Relaxed structures: WMoS3Te

The amount of As in WMoS3Te was varied, by putting it in place of one Te atom (next to 3 Mo) in cells of 36 and 24 atoms. In each cell the atoms and the lattice relaxed.

As substituting for Te (next to 3 Mo) in WMoS3Te (P3m1), 16.7% As, spin-polarized, relaxed in PBE+D3(BJ) (VASP):
{"group": "P31m", "cell": {"a": 5.577, "c": 24.858}, "sites": [["As", "1a", 0, 0, 0.1878], ["Mo", "1a", 0, 0, 0.8793], ["Mo", "2b", "1/3", "2/3", 0.8793], ["Mo", "3c", 0, 0.3287, 0.1146], ["S", "1a", 0, 0, 0.054], ["S", "1a", 0, 0, 0.5553], ["S", "2b", "1/3", "2/3", 0.0552], ["S", "2b", "1/3", "2/3", 0.5553], ["S", "3c", 0, 0.3322, 0.3153], ["S", "3c", 0, 0.3333, 0.8173], ["S", "3c", 0, 0.3334, 0.9414], ["S", "3c", 0, 0.3336, 0.4401], ["Te", "1a", 0, 0, 0.6957], ["Te", "2b", "1/3", "2/3", 0.194], ["Te", "2b", "1/3", "2/3", 0.6957], ["W", "1a", 0, 0, 0.3779], ["W", "2b", "1/3", "2/3", 0.3777], ["W", "3c", 0, 0.3333, 0.6164]]}
